Relaxed structures: Cd2Hg3Zn3S8

In Cd2Hg3Zn3S8, one Cd atom in 4 (site 1 of 2) was replaced by Ga, Sb or Bi. All runs used one cell of 32 atoms, in which the atoms and the lattice relaxed.

Ga substituting for Cd (site 1 of 2) in Cd2Hg3Zn3S8 (P-4), 1 in 4, relaxed in r2SCAN:
{"group": "I-4", "cell": {"a": 8.117, "c": 22.443}, "sites": [["Cd", "2a", 0, 0, 0], ["Cd", "4e", 0, 0, 0.245], ["Ga", "2b", 0, 0, 0.5], ["Hg", "4f", 0, 0.5, 0.5011], ["Hg", "8g", 0.2478, 0.2514, 0.6298], ["S", "8g", 0.015, 0.2283, 0.4379], ["S", "8g", 0.0175, 0.7397, 0.6916], ["S", "8g", 0.018, 0.2462, 0.9318], ["S", "8g", 0.0211, 0.7298, 0.187], ["Zn", "2c", 0, 0.5, 0.25], ["Zn", "2d", 0, 0.5, 0.75], ["Zn", "8g", 0.2423, 0.7528, 0.627]]}

Ga substituting for Cd (site 1 of 2) in Cd2Hg3Zn3S8 (P-4), 1 in 4, relaxed in PBEsol:
{"group": "I-4", "cell": {"a": 8.04, "c": 22.35}, "sites": [["Cd", "2a", 0, 0, 0], ["Cd", "4e", 0, 0, 0.2454], ["Ga", "2b", 0, 0, 0.5], ["Hg", "4f", 0, 0.5, 0.5013], ["Hg", "8g", 0.2475, 0.2509, 0.6293], ["S", "8g", 0.0143, 0.2312, 0.4376], ["S", "8g", 0.0168, 0.7399, 0.6913], ["S", "8g", 0.0172, 0.2464, 0.932], ["S", "8g", 0.0196, 0.7308, 0.1871], ["Zn", "2c", 0, 0.5, 0.25], ["Zn", "2d", 0, 0.5, 0.75], ["Zn", "8g", 0.2433, 0.7527, 0.6272]]}

Ga substituting for Cd (site 1 of 2) in Cd2Hg3Zn3S8 (P-4), 1 in 4, relaxed in r2SCAN+D3(BJ)-ATM:
{"group": "I-4", "cell": {"a": 8.088, "c": 22.344}, "sites": [["Cd", "2a", 0, 0, 0], ["Cd", "4e", 0, 0, 0.2447], ["Ga", "2b", 0, 0, 0.5], ["Hg", "4f", 0, 0.5, 0.5008], ["Hg", "8g", 0.2476, 0.2513, 0.6299], ["S", "8g", 0.0148, 0.2284, 0.4378], ["S", "8g", 0.0176, 0.7398, 0.6917], ["S", "8g", 0.0179, 0.2464, 0.9318], ["S", "8g", 0.0212, 0.7296, 0.1869], ["Zn", "2c", 0, 0.5, 0.25], ["Zn", "2d", 0, 0.5, 0.75], ["Zn", "8g", 0.2422, 0.7529, 0.627]]}

Sb substituting for Cd (site 1 of 2) in Cd2Hg3Zn3S8 (P-4), 1 in 4, relaxed in r2SCAN:
{"group": "I-4", "cell": {"a": 8.138, "c": 22.97}, "sites": [["Cd", "2a", 0, 0, 0], ["Cd", "4e", 0, 0, 0.2516], ["Hg", "4f", 0, 0.5, 0.5032], ["Hg", "8g", 0.239, 0.7527, 0.8675], ["S", "8g", 0.0142, 0.2569, 0.428], ["S", "8g", 0.0186, 0.7345, 0.6903], ["S", "8g", 0.0195, 0.737, 0.1916], ["S", "8g", 0.0202, 0.2447, 0.932], ["Sb", "2b", 0, 0, 0.5], ["Zn", "2c", 0, 0.5, 0.25], ["Zn", "2d", 0, 0.5, 0.75], ["Zn", "8g", 0.247, 0.2489, 0.8696]]}

Sb substituting for Cd (site 1 of 2) in Cd2Hg3Zn3S8 (P-4), 1 in 4, relaxed in PBEsol:
{"group": "I-4", "cell": {"a": 8.065, "c": 22.817}, "sites": [["Cd", "2a", 0, 0, 0], ["Cd", "4e", 0, 0, 0.2513], ["Hg", "4f", 0, 0.5, 0.5032], ["Hg", "8g", 0.2405, 0.7518, 0.8682], ["S", "8g", 0.0143, 0.2586, 0.4282], ["S", "8g", 0.0178, 0.7351, 0.6902], ["S", "8g", 0.0179, 0.7373, 0.1913], ["S", "8g", 0.0189, 0.2449, 0.9321], ["Sb", "2b", 0, 0, 0.5], ["Zn", "2c", 0, 0.5, 0.25], ["Zn", "2d", 0, 0.5, 0.75], ["Zn", "8g", 0.2464, 0.2487, 0.8696]]}

Sb substituting for Cd (site 1 of 2) in Cd2Hg3Zn3S8 (P-4), 1 in 4, relaxed in r2SCAN+D3(BJ)-ATM:
{"group": "I-4", "cell": {"a": 8.103, "c": 22.89}, "sites": [["Cd", "2a", 0, 0, 0], ["Cd", "4e", 0, 0, 0.2517], ["Hg", "4f", 0, 0.5, 0.5029], ["Hg", "8g", 0.2387, 0.7528, 0.8676], ["S", "8g", 0.0139, 0.2571, 0.4278], ["S", "8g", 0.0185, 0.7343, 0.6902], ["S", "8g", 0.0195, 0.7371, 0.1916], ["S", "8g", 0.0204, 0.2448, 0.932], ["Sb", "2b", 0, 0, 0.5], ["Zn", "2c", 0, 0.5, 0.25], ["Zn", "2d", 0, 0.5, 0.75], ["Zn", "8g", 0.2471, 0.2489, 0.8695]]}

Bi substituting for Cd (site 1 of 2) in Cd2Hg3Zn3S8 (P-4), 1 in 4, relaxed in r2SCAN:
{"group": "I-4", "cell": {"a": 8.155, "c": 22.972}, "sites": [["Bi", "2b", 0, 0, 0.5], ["Cd", "2a", 0, 0, 0], ["Cd", "4e", 0, 0, 0.2521], ["Hg", "4f", 0, 0.5, 0.5037], ["Hg", "8g", 0.2382, 0.7529, 0.8673], ["S", "8g", 0.0145, 0.261, 0.4271], ["S", "8g", 0.0188, 0.7341, 0.6902], ["S", "8g", 0.019, 0.7375, 0.192], ["S", "8g", 0.0202, 0.2441, 0.9318], ["Zn", "2c", 0, 0.5, 0.25], ["Zn", "2d", 0, 0.5, 0.75], ["Zn", "8g", 0.2464, 0.2478, 0.8691]]}

Bi substituting for Cd (site 1 of 2) in Cd2Hg3Zn3S8 (P-4), 1 in 4, relaxed in PBEsol:
{"group": "I-4", "cell": {"a": 8.082, "c": 22.822}, "sites": [["Bi", "2b", 0, 0, 0.5], ["Cd", "2a", 0, 0, 0], ["Cd", "4e", 0, 0, 0.252], ["Hg", "4f", 0, 0.5, 0.5037], ["Hg", "8g", 0.2396, 0.7523, 0.8678], ["S", "8g", 0.0144, 0.2629, 0.4272], ["S", "8g", 0.0178, 0.738, 0.1918], ["S", "8g", 0.018, 0.7347, 0.69], ["S", "8g", 0.019, 0.2446, 0.932], ["Zn", "2c", 0, 0.5, 0.25], ["Zn", "2d", 0, 0.5, 0.75], ["Zn", "8g", 0.2457, 0.2478, 0.8692]]}

Bi substituting for Cd (site 1 of 2) in Cd2Hg3Zn3S8 (P-4), 1 in 4, relaxed in r2SCAN+D3(BJ)-ATM:
{"group": "I-4", "cell": {"a": 8.122, "c": 22.886}, "sites": [["Bi", "2b", 0, 0, 0.5], ["Cd", "2a", 0, 0, 0], ["Cd", "4e", 0, 0, 0.2522], ["Hg", "4f", 0, 0.5, 0.5036], ["Hg", "8g", 0.2379, 0.753, 0.8673], ["S", "8g", 0.0141, 0.2613, 0.4269], ["S", "8g", 0.0188, 0.734, 0.6902], ["S", "8g", 0.019, 0.7376, 0.1921], ["S", "8g", 0.0205, 0.2441, 0.9318], ["Zn", "2c", 0, 0.5, 0.25], ["Zn", "2d", 0, 0.5, 0.75], ["Zn", "8g", 0.2465, 0.2478, 0.8691]]}
